Cubic Sr2NbIrO6 from first principles

Sr2NbIrO6 was modelled from Ba2NbIrO6 (Fm-3m) by replacing Ba by Sr.

How was it computed?
The geometry is from PBEsol (Quantum ESPRESSO, 45 Ry cutoff) under symmetry constraints. Values from the hybrid HSE06 (VASP), the machine-learned potential SevenNet-l3i5 and r2SCAN (VASP) follow a separate relaxation.

Computing times, on virtual CPUs of a shared Intel Xeon server
Method | k-points | One run
PBEsol (Quantum ESPRESSO) | 6×6×6 | 3.6 min on 1 CPU
r2SCAN (VASP) | 6×6×6 | not given
HLE17 (VASP) | 6×6×6 | not given
DD-r2SCANH (VASP) | 3×3×3 | not given
HSE06 (VASP) | 3×3×3 | not given
SevenNet-l3i5 | n/a | under 1 s on 1 CPU
One run is the wall time to compute the 10-atom cell from scratch, at fixed geometry with those k-points, plus any analysis of its bands, orbitals and charges, which differs between methods. One run of DD-r2SCANH (VASP) leaves out the run for its permittivity. Semilocal runs correct the energies, forces and stresses of HSE06 (VASP) for a coarse k-mesh, and a single run's time leaves them out.

A machine-learned potential finds that this structure, once disturbed, distorts and gains at least 14 meV per atom. Spin-orbit coupling is left out of the properties listed below, though the crystal holds Ir. The HSE06 k-mesh is coarse, which can put its gap about 0.05 eV off.

Where are the atoms?
The crystal is cubic, Fm-3m (No. 225), with a = 7.938 Å. Its sites are O 24e (0, 0, 0.252); Nb 4b (0, 0, 1/2); Sr 8c (1/4, 1/4, 1/4); Ir 4a (0, 0, 0). Nb has 6 O at 1.97 Å; Ir has 6 O at 2.00 Å.

What does the calculation predict?
Property | PBEsol | HSE06 | SevenNet-l3i5 | r2SCAN
Band gap (eV) | 1.47 | 3.15 | n/a | 1.78
Formation energy (eV/atom) | −2.454 | −2.508 | −2.276 | −2.644
Volume per atom (Å³) | 12.51 | 12.64 | 13.13 | 12.77
Bulk modulus (GPa) | 197 | n/a | 180 | 195
Shear modulus (GPa) | 77 | n/a | 61 | 80
Debye temperature from elasticity (K) | 463 | n/a | 419 | 475
Highest TO phonon at Γ (cm⁻¹) | n/a | n/a | 785 | 848

In PBEsol the gap is nearly direct; the valence edge is mainly Ir d and O p; the conduction edge is mainly Ir d and Nb d.

What is known of its stability?
At 0 K, PBEsol in the program VASP finds it unstable, with imaginary vibration at the zone centre (down to 127i cm⁻¹).